Relaxed structures: Hf3SSe5

In Hf3SSe5, a fraction x of the Hf atoms was replaced by Zr. Every composition used one cell of 9 atoms with 3 of these sites, and the atoms and the lattice relaxed.

Hf2ZrSSe5 (Cm), relaxed in r2SCAN+D3(BJ):
{"group": "Cm", "cell": {"a": 13.918, "b": 3.744, "c": 8.939, "beta": 105.82}, "sites": [["Hf", "2a", 0.1663, 0.5, 0.3379], ["Hf", "2a", 0.3303, 0, 0.6654], ["S", "2a", 0.146, 0, 0.5199], ["Se", "2a", 0.0269, 0.5, 0.8019], ["Se", "2a", 0.1959, 0, 0.1405], ["Se", "2a", 0.3013, 0.5, 0.8602], ["Se", "2a", 0.3626, 0.5, 0.4724], ["Se", "2a", 0.4714, 0, 0.2008], ["Zr", "2a", 0.4994, 0.5, 0.0009]]}

Zr3SSe5 (Cm), relaxed in PBE+D3(BJ):
{"group": "Cm", "cell": {"a": 13.618, "b": 3.724, "c": 8.795, "beta": 104.75}, "sites": [["S", "2a", 0.1417, 0, 0.5251], ["Se", "2a", 0.0322, 0.5, 0.799], ["Se", "2a", 0.1993, 0, 0.1357], ["Se", "2a", 0.2988, 0.5, 0.867], ["Se", "2a", 0.3666, 0.5, 0.4674], ["Se", "2a", 0.4661, 0, 0.2013], ["Zr", "2a", 0.1649, 0.5, 0.3385], ["Zr", "2a", 0.3306, 0, 0.6659], ["Zr", "2a", 0.5, 0.5, 0.0001]]}
